Relaxed structures: Ge3N4

In Ge3N4, one Ge atom in 12 was replaced by Mg, Ti or Ru. All runs used one cell of 28 atoms, in which the atoms and the lattice relaxed.

Mg substituting for Ge in Ge3N4 (P63/m), 1 in 12, spin-polarized, relaxed in r2SCAN:
28
Lattice="0 0 6.1919 8.0967 0.0551 0 -4.0007 7.0296 0" pbc="T T T"
N 5.599 0.3 0.774
N 1.597 2.119 0.774
Mg -0.236 2.871 0.774
N 5.175 4.759 0.774
N 0.052 4.859 0.774
Ge 1.786 5.508 0.774
Ge -1.483 5.889 0.774
Ge 2.377 1.653 2.324
Ge 4.324 4.207 2.324
N 2.615 4.942 2.319
N -1.478 6.83 2.345
Ge 5.567 1.251 2.359
N -1.131 2.304 2.4
N 4.085 2.374 2.353
N 5.433 0.182 3.87
N 1.513 2.164 3.87
Ge -0.246 2.785 3.87
N 0.013 4.655 3.87
N 5.149 4.777 3.87
Ge 1.714 5.394 3.87
Ge -1.444 5.802 3.87
N -1.131 2.304 5.34
Ge 5.567 1.251 5.381
Ge 2.377 1.653 5.416
N 4.085 2.374 5.386
Ge 4.324 4.207 5.416
N 2.615 4.942 5.421
N -1.478 6.83 5.395

Mg substituting for Ge in Ge3N4 (P63/m), 1 in 12, spin-polarized, relaxed in PBEsol:
28
Lattice="0 0 6.1982 8.1046 0.0538 0 -4.0059 7.044 0" pbc="T T T"
N 5.605 0.287 0.775
N 1.582 2.148 0.775
Mg -0.257 2.906 0.775
N 5.207 4.758 0.775
N 0.053 4.865 0.775
Ge 1.766 5.492 0.775
Ge -1.447 5.898 0.775
Ge 2.369 1.67 2.322
Ge 4.347 4.212 2.323
N 2.634 4.946 2.32
N -1.488 6.86 2.346
Ge 5.56 1.237 2.361
N -1.146 2.302 2.4
N 4.087 2.376 2.359
N 5.422 0.162 3.874
N 1.507 2.192 3.874
Ge -0.264 2.796 3.874
N 0.012 4.664 3.874
N 5.178 4.777 3.874
Ge 1.729 5.383 3.874
Ge -1.435 5.834 3.874
N -1.146 2.302 5.348
Ge 5.56 1.237 5.387
Ge 2.369 1.67 5.426
N 4.087 2.376 5.388
Ge 4.347 4.212 5.425
N 2.634 4.946 5.428
N -1.488 6.86 5.401

Mg substituting for Ge in Ge3N4 (P63/m), 1 in 12, spin-polarized, relaxed in HSE06:
28
Lattice="0 0 6.1871 8.0911 0.0597 0 -3.994 7.0255 0" pbc="T T T"
N 5.589 0.305 0.773
N 1.614 2.119 0.773
Mg -0.232 2.857 0.773
N 5.162 4.766 0.773
N 0.054 4.861 0.773
Ge 1.805 5.517 0.773
Ge -1.499 5.893 0.773
Ge 2.374 1.646 2.33
Ge 4.32 4.212 2.325
N 2.613 4.944 2.319
N -1.475 6.822 2.344
Ge 5.58 1.254 2.359
N -1.125 2.304 2.399
N 4.084 2.374 2.358
N 5.434 0.187 3.867
N 1.512 2.162 3.867
Ge -0.249 2.787 3.867
N 0.016 4.655 3.867
N 5.141 4.784 3.867
Ge 1.708 5.395 3.867
Ge -1.439 5.792 3.867
N -1.125 2.304 5.335
Ge 5.58 1.254 5.375
Ge 2.374 1.646 5.404
N 4.084 2.374 5.376
Ge 4.32 4.212 5.409
N 2.613 4.944 5.415
N -1.475 6.822 5.39

Ti substituting for Ge in Ge3N4 (P63/m), 1 in 12, relaxed in r2SCAN:
28
Lattice="0 0 6.1938 8.0507 0.0266 0 -4.0023 6.9905 0" pbc="T T T"
N 5.538 0.246 0.774
N 1.474 2.11 0.774
Ti -0.278 2.849 0.774
N 0.037 4.724 0.774
N 5.179 4.67 0.774
Ge 1.733 5.402 0.774
Ge -1.428 5.817 0.774
Ge 5.469 1.21 2.342
Ge 2.343 1.649 2.327
N 4.035 2.351 2.33
Ge 4.301 4.167 2.323
N 2.607 4.905 2.319
N -1.476 6.802 2.329
N -1.12 2.297 2.369
N 5.456 0.185 3.871
N 1.46 2.133 3.871
Ge -0.249 2.842 3.871
N 0.011 4.66 3.871
N 5.148 4.699 3.871
Ge 1.714 5.348 3.871
Ge -1.433 5.794 3.871
Ge 5.469 1.21 5.4
Ge 2.343 1.649 5.415
N -1.12 2.297 5.373
N 4.035 2.351 5.412
Ge 4.301 4.167 5.419
N 2.607 4.905 5.423
N -1.476 6.802 5.413

Ti substituting for Ge in Ge3N4 (P63/m), 1 in 12, relaxed in PBEsol:
28
Lattice="0 0 6.2012 8.054 0.0292 0 -4.0016 7.003 0" pbc="T T T"
N 5.539 0.236 0.775
N 1.455 2.129 0.775
Ti -0.298 2.86 0.775
N 0.04 4.728 0.775
N 5.204 4.672 0.775
Ge 1.741 5.4 0.775
Ge -1.416 5.839 0.775
Ge 5.465 1.203 2.345
Ge 2.334 1.668 2.329
N 4.037 2.355 2.332
Ge 4.321 4.172 2.326
N 2.62 4.904 2.322
N -1.475 6.829 2.33
N -1.13 2.301 2.368
N 5.452 0.174 3.876
N 1.452 2.152 3.876
Ge -0.264 2.854 3.876
N 0.013 4.672 3.876
N 5.169 4.707 3.876
Ge 1.724 5.345 3.876
Ge -1.424 5.82 3.876
Ge 5.465 1.203 5.407
Ge 2.334 1.668 5.423
N -1.13 2.301 5.384
N 4.037 2.355 5.419
Ge 4.321 4.172 5.426
N 2.62 4.904 5.43
N -1.475 6.829 5.421

Ti substituting for Ge in Ge3N4 (P63/m), 1 in 12, relaxed in HSE06:
28
Lattice="0 0 6.1882 8.0432 0.0241 0 -4.0007 6.9813 0" pbc="T T T"
N 5.53 0.244 0.774
N 1.471 2.104 0.774
Ti -0.272 2.842 0.774
N 0.033 4.71 0.774
N 5.163 4.669 0.774
Ge 1.727 5.393 0.774
Ge -1.43 5.806 0.774
Ge 5.464 1.209 2.339
Ge 2.341 1.643 2.325
N 4.031 2.346 2.328
Ge 4.292 4.161 2.321
N 2.6 4.899 2.318
N -1.474 6.789 2.326
N -1.114 2.295 2.362
N 5.457 0.188 3.868
N 1.458 2.124 3.868
Ge -0.247 2.837 3.868
N 0.01 4.653 3.868
N 5.137 4.693 3.868
Ge 1.709 5.343 3.868
Ge -1.433 5.783 3.868
Ge 5.464 1.209 5.397
Ge 2.341 1.643 5.41
N -1.114 2.295 5.373
N 4.031 2.346 5.407
Ge 4.292 4.161 5.414
N 2.6 4.899 5.417
N -1.474 6.789 5.409

Ru substituting for Ge in Ge3N4 (P63/m), 1 in 12, relaxed in r2SCAN:
28
Lattice="0 0 6.1954 7.9969 0.0385 0 -3.9653 6.9995 0" pbc="T T T"
N 5.442 0.228 0.774
N 1.42 2.232 0.774
Ru -0.391 3.026 0.774
N 5.281 4.539 0.774
N 0.02 4.822 0.774
Ge 1.781 5.418 0.774
Ge -1.47 5.907 0.774
Ge 5.435 1.202 2.338
Ge 2.285 1.701 2.311
N 4.006 2.339 2.312
Ge 4.309 4.133 2.326
N 2.653 4.955 2.319
N -1.564 6.844 2.34
N -1.019 2.144 2.387
N 5.363 0.173 3.872
N 1.526 2.264 3.872
Ge -0.217 2.808 3.872
N 5.164 4.648 3.872
N 0.014 4.66 3.872
Ge 1.725 5.354 3.872
Ge -1.426 5.814 3.872
Ge 5.435 1.202 5.406
Ge 2.285 1.701 5.433
N -1.019 2.144 5.357
N 4.006 2.339 5.432
Ge 4.309 4.133 5.418
N 2.653 4.955 5.425
N -1.564 6.844 5.404

Ru substituting for Ge in Ge3N4 (P63/m), 1 in 12, relaxed in PBEsol:
28
Lattice="0 0 6.1982 7.9636 0.0413 0 -3.9463 7.0125 0" pbc="T T T"
N 5.401 0.205 0.775
N 1.368 2.31 0.775
Ru -0.472 3.068 0.775
N 5.361 4.462 0.775
N 0.022 4.829 0.775
Ge 1.797 5.405 0.775
Ge -1.451 5.943 0.775
Ge 5.403 1.187 2.338
Ge 2.238 1.732 2.301
N 3.978 2.33 2.306
Ge 4.331 4.112 2.326
N 2.695 4.981 2.317
N -1.606 6.877 2.34
N -1.015 2.138 2.382
N 5.328 0.155 3.874
N 1.523 2.329 3.874
Ge -0.236 2.831 3.874
N 5.194 4.618 3.874
N 0.024 4.684 3.874
Ge 1.751 5.348 3.874
Ge -1.412 5.85 3.874
Ge 5.403 1.187 5.41
Ge 2.238 1.732 5.447
N -1.015 2.138 5.366
N 3.978 2.33 5.442
Ge 4.331 4.112 5.421
N 2.695 4.981 5.431
N -1.606 6.877 5.408

Ru substituting for Ge in Ge3N4 (P63/m), 1 in 12, relaxed in HSE06:
28
Lattice="0 0 6.1914 8.003 0.0335 0 -3.9727 6.991 0" pbc="T T T"
N 5.454 0.23 0.774
N 1.425 2.183 0.774
Ru -0.346 3.003 0.774
N 5.236 4.575 0.774
N 0.017 4.801 0.774
Ge 1.77 5.412 0.774
Ge -1.473 5.887 0.774
Ge 5.443 1.203 2.335
Ge 2.297 1.685 2.315
N 4.011 2.337 2.313
Ge 4.298 4.136 2.325
N 2.632 4.934 2.318
N -1.539 6.826 2.337
N -1.033 2.171 2.378
N 5.386 0.18 3.87
N 1.513 2.226 3.87
Ge -0.22 2.803 3.87
N 0.01 4.65 3.87
N 5.147 4.659 3.87
Ge 1.714 5.351 3.87
Ge -1.427 5.799 3.87
Ge 5.443 1.203 5.404
Ge 2.297 1.685 5.424
N -1.033 2.171 5.361
N 4.011 2.337 5.427
Ge 4.298 4.136 5.414
N 2.632 4.934 5.421
N -1.539 6.826 5.402
